Computed properties of BaIrNiGa (R3m)

The starting structure is a calculated one from the Alexandria database (agm005212292).

Method
Our DFT code relaxed the cell in r2SCAN, with our DFT code's soft PAW datasets, plane waves to 500 eV, Gaussian smearing of 0.1 eV. A copy was also relaxed with PBEsol (our DFT code).

Computing times, on virtual CPUs of a shared AMD EPYC server
Method | k-points | One run
r2SCAN (our DFT code) | 11×11×11 | 88 s on 1 CPU
PBEsol (our DFT code) | 11×11×11 | 57 s on 1 CPU
r2SCAN+rVV10 (our DFT code) | 11×11×11 | 50 s on 1 CPU
HSE06 (our DFT code) | 9×9×9 | 53 s on 6 CPUs
PBEsol+DMFT (w2dynamics) | 10×10×10 | not given
One run is the wall time to compute the 4-atom cell from scratch, at fixed geometry with those k-points, plus any analysis of its bands, orbitals and charges, which differs between methods. DMFT's k-points and times are for primitive cells, which can have fewer atoms, and one run covers its bands and all the iterations of its loop.

The properties listed below are for a state with no moment on Ni. The plasma energy is the unscreened one, from the bands' slopes on the Fermi surface, which was sampled on a fine grid of its own, and not on the k-mesh. It is not the plasmon's energy, which is shifted by transitions between bands. Among metals that have been measured, Drude fits to optical data mostly come within 10% of such values for simple and noble metals. They are up to about 40% lower for transition metals and their compounds, and lower still for strongly correlated ones. The mean over directions is a root mean square, and can be far from the value in any one direction: here the values in the basal plane and along c differ by a factor of up to 2.6. Spin-orbit coupling can matter with Ir: in tests on metals with 5d elements, it lowered the plasma energy by 5% typically and 17% at most. The resistivity is only the part that phonons cause in a perfect, ordered crystal, by the Boltzmann equation with harmonic phonons and no thermal expansion. In tests, half of 74 compounds measured 1.1 to 2 times r2SCAN's value, or 1.2 to 2.1 times PBEsol's, in part from their defects. A quarter measured more, carbides often several times as much, and a few about a third less than was computed. Spin-orbit coupling is left out, and can matter with Ir: in tests with Ta, W, Re, Ir and Pt, leaving it out put the resistivity 4 to 36% low. The mean over directions is the inverse of the mean conductivity, and is near a polycrystal's value.

Structure
{"space_group": "R3m (No. 160, hexagonal axes)", "abc_angstrom": [4.266, 4.266, 16.941], "angles": [90, 90, 120], "sites": [["Ni", "3a", 0, 0, 0.1874], ["Ga", "3a", 0, 0, 0.8105], ["Ba", "3a", 0, 0, 0.9999], ["Ir", "3a", 0, 0, 0.4991]]}

Stability
At 0 K, r2SCAN finds no imaginary vibration in a supercell of 256 atoms.

Properties
Formation energy (eV/atom): r2SCAN gives −0.362, PBEsol gives −0.292
Volume per atom (Å³): r2SCAN gives 22.25, PBEsol gives 21.61
Resistivity from phonons at 300 K (mean over directions), in μΩ cm: PBEsol gives 80.9
Drude plasma energy (mean over directions), in eV: r2SCAN gives 2.13, PBEsol gives 2.21

It has no band gap in r2SCAN, and the states at the Fermi level are mainly Ni d and Ir d. It has none in HSE06 either. GAM in the program VASP disagrees on the formation energy, giving −0.089 eV/atom. Dynamical mean-field theory (PBEsol+DMFT in w2dynamics; U = 8.5 eV and J = 0.93 eV on Ni d) describes the paramagnet at 600 K. Such results depend on U and J. The paramagnet is a Fermi liquid. It has a mass enhancement of 1.2 and no large unscreened d moment.